Crystal record: Ta8Ni3Pt (Ibam)

This crystal was derived from Ta2Ni (I4/mcm) by replacing 25% of the Ni by Pt in an ordered pattern, then rearranging the Pt and Ni atoms into a pattern of space group Ibam.

Method
Our DFT code relaxed the cell in r2SCAN, with our DFT code's soft PAW datasets, plane waves to 500 eV, Gaussian smearing of 0.1 eV. That geometry also served for the hybrid HSE06 (our DFT code). A copy was also relaxed with PBEsol (our DFT code) and the machine-learned potential PET-OMat-S.

Computing times, on virtual CPUs of a shared AMD EPYC server
Method | k-points | One run
r2SCAN (our DFT code) | 5×5×5 | 2.3 min on 2 CPUs
r2SCAN (VASP) | 5×5×5 | not given
PBEsol (our DFT code) | 5×5×5 | 89 s on 2 CPUs
r2SCAN (our DFT code, second run) | 5×5×5 | 81 s on 2 CPUs
HSE06 (our DFT code) | 5×5×5 | 94 s on 16 CPUs
PET-OMat-S | n/a | under 1 s on 1 CPU
One run is the wall time to compute the 24-atom cell from scratch, at fixed geometry with those k-points, plus any analysis of its bands, orbitals and charges, which differs between methods.

The properties listed below are for a state with no moment on Ni. HSE06 tends to make a metal's bands too wide and its moments too large, so a GGA is often nearer to measurement. The density of states is a broadened average over interpolated bands, and can be 20% or more from the value at the Fermi level itself. The k-mesh alone can make changes of about 3% in the density of states, so its trend here is hardly resolved.

Structure
The crystal is orthorhombic, Ibam (No. 72), with a = 8.848 Å, b = 9.822 Å, c = 8.834 Å. Its sites are Pt 4b (0, 1/2, 1/4); Ni 4a (0, 0, 1/4), 8g (0, 0.246, 1/4); Ta 16k (0.243, 0.128, 0.158), 8j (0.094, 0.368, 0), 8j (0.409, 0.374, 0).

Stability
At 0 K, PET-OMat-S finds no imaginary vibration at the zone centre.

Properties
Formation energy (eV/atom): r2SCAN gives −0.312, PBEsol gives −0.304, PET-OMat-S gives −0.291
Volume per atom (Å³): r2SCAN gives 15.99, PBEsol gives 15.75, PET-OMat-S gives 16.17
Bulk modulus (GPa): PET-OMat-S gives 212
Density of states within 0.4 eV of E_F (states/eV per atom): r2SCAN gives 0.79, HSE06 gives 0.64, PBEsol gives 0.86

It has no band gap in r2SCAN. It has none in HSE06 either.